Trigonal Ag2Cr3Se4S2Te from first principles

Ag2Cr3Se4S2Te was derived from Ag2Cr3S6Te (P-62m; itself made from Ag2V3S6Te by substitution) by replacing 66.7% of the S by Se in an ordered pattern.

The geometry is from PBEsol (GPAW, 550 eV cutoff) under symmetry constraints. Single-point runs followed with the hybrid HSE06 (VASP).

Computing times, on virtual CPUs of a shared server
Method | k-points | One run
PBEsol (GPAW) | 7×7×4 | 3.6 min on 8 CPUs
r2SCAN (VASP) | 7×7×4 | not given
HSE06 (VASP) | 4×4×2 | not given
One run is the wall time to compute the 12-atom cell from scratch, at fixed geometry with those k-points, plus any analysis of its bands, orbitals and charges, which differs between methods.

The density of states is a broadened average over interpolated bands, and can be 20% or more from the value at the Fermi level itself. The spins were started parallel, and another order may lie lower.

{"space_group": "P3 (No. 143)", "abc_angstrom": [5.541, 5.541, 8.21], "angles": [90, 90, 120], "sites": [["Se", "1b", 0.3333, 0.6667, 0.1809], ["Se", "1b", 0.3333, 0.6667, 0.8196], ["S", "1c", 0.6667, 0.3333, 0.1758], ["Se", "1c", 0.6667, 0.3333, 0.8009], ["Se", "1a", 0, 0, 0.179], ["S", "1a", 0, 0, 0.8457], ["Cr", "3d", 0.3543, 0.0217, 0.0001], ["Ag", "1c", 0.6667, 0.3333, 0.4812], ["Ag", "1b", 0.3333, 0.6667, 0.4997], ["Te", "1a", 0, 0, 0.5169]]}

At 0 K, the machine-learned potential MACE-MPA-0 finds it unstable, with imaginary vibration at the zone centre (down to 37i cm⁻¹).

Method | Spin moment per atom (μB) | Volume per atom (Å³) | Density of states within 0.4 eV of E_F (states/eV per atom)
PBEsol | 0.16 | 18.19 | 0.47
HSE06 | 0.33 | n/a | n/a

It has no band gap in PBEsol, and the states at the Fermi level are mainly Cr d. r2SCAN in the program VASP disagrees on the density of states within 0.4 eV of E_F, giving 0.33 states/eV per atom.